Relaxed structures: InSb

One point defect at a time was put into InSb: In vacancy; Sb vacancy; In interstitial. The perfect cell has 32 atoms. Its lattice was held, and the atoms relaxed.

A neutral In vacancy in InSb (F-43m), 32-atom cell, relaxed in PBE:
{"group": "I-43m", "cell": {"a": 13.273}, "sites": [["In", "6b", 0, 0, 0.5], ["In", "24g", 0.0062, 0.2434, 0.2434], ["Sb", "8c", 0.1052, 0.1052, 0.1052], ["Sb", "24g", 0.1264, 0.1264, 0.627]]}

A neutral Sb vacancy in InSb (F-43m), 32-atom cell, spin-polarized, relaxed in PBE:
{"group": "Fmm2", "cell": {"a": 18.771, "b": 18.771, "c": 13.273}, "sites": [["In", "8c", 0, 0.1271, 0.6252], ["In", "8c", 0, 0.1471, 0.1444], ["In", "8d", 0.0891, 0, 0.8912], ["In", "8d", 0.1276, 0, 0.3797], ["In", "16e", 0.1286, 0.2456, 0.8701], ["In", "16e", 0.2476, 0.12, 0.6201], ["Sb", "4a", 0, 0, 0.5018], ["Sb", "8b", 0.25, 0.25, 0.0023], ["Sb", "8c", 0, 0.2486, 0.4903], ["Sb", "8d", 0.2368, 0, 0.9883], ["Sb", "16e", 0.1239, 0.1187, 0.7508], ["Sb", "16e", 0.1292, 0.1244, 0.2511]]}

A neutral In interstitial in InSb (F-43m), 32-atom cell, relaxed in PBE:
{"group": "R3m", "cell": {"a": 18.771, "c": 11.495}, "sites": [["In", "3a", 0, 0, 0.2227], ["In", "3a", 0, 0, 0.4926], ["In", "9b", 0.0844, 0.1688, 0.9081], ["In", "9b", 0.1667, 0.3334, 0.579], ["In", "9b", 0.18, 0.09, 0.5823], ["In", "18c", 0.0843, 0.4155, 0.9079], ["Sb", "3a", 0, 0, 0.9779], ["Sb", "9b", 0.0098, 0.5049, 0.9973], ["Sb", "9b", 0.0835, 0.1669, 0.6594], ["Sb", "9b", 0.167, 0.0835, 0.3254], ["Sb", "18c", 0, 0.25, 0.9924]]}
